Relaxed structures: PtCuAl4

One point defect at a time was put into PtCuAl4: Al vacancy (4-fold site); Pt-on-Al antisite (10-fold site); Cu interstitial. The perfect cell has 24 atoms. Its lattice was held, and the atoms relaxed.

A neutral Cu interstitial in PtCuAl4 (R-3m), 24-atom cell, relaxed in r2SCAN:
{"group": "R3m", "cell": {"a": 8.224, "c": 20.252}, "sites": [["Al", "3a", 0, 0, 0.1232], ["Al", "3a", 0, 0, 0.3806], ["Al", "3a", 0, 0, 0.6242], ["Al", "3a", 0, 0, 0.8734], ["Al", "9b", 0.0021, 0.5011, 0.3774], ["Al", "9b", 0.0086, 0.5043, 0.6241], ["Al", "9b", 0.1669, 0.3337, 0.4599], ["Al", "9b", 0.1716, 0.3432, 0.2059], ["Cu", "3a", 0, 0, 0.2474], ["Cu", "3a", 0, 0, 0.5004], ["Cu", "9b", 0.1673, 0.3346, 0.8339], ["Pt", "3a", 0, 0, 0.0004], ["Pt", "9b", 0.0023, 0.5012, 0.9998]]}

A neutral Cu interstitial in PtCuAl4 (R-3m), 24-atom cell, relaxed in PBEsol:
{"group": "R3m", "cell": {"a": 8.216, "c": 20.215}, "sites": [["Al", "3a", 0, 0, 0.1268], ["Al", "3a", 0, 0, 0.3757], ["Al", "3a", 0, 0, 0.6193], ["Al", "3a", 0, 0, 0.8767], ["Al", "9b", 0.0008, 0.5004, 0.8734], ["Al", "9b", 0.01, 0.505, 0.1275], ["Al", "9b", 0.1679, 0.3357, 0.956], ["Al", "9b", 0.171, 0.3421, 0.7092], ["Cu", "3a", 0, 0, 0.4996], ["Cu", "3a", 0, 0, 0.7522], ["Cu", "9b", 0.0016, 0.5008, 0.4994], ["Pt", "3a", 0, 0, 0.9996], ["Pt", "9b", 0.168, 0.3361, 0.3337]]}
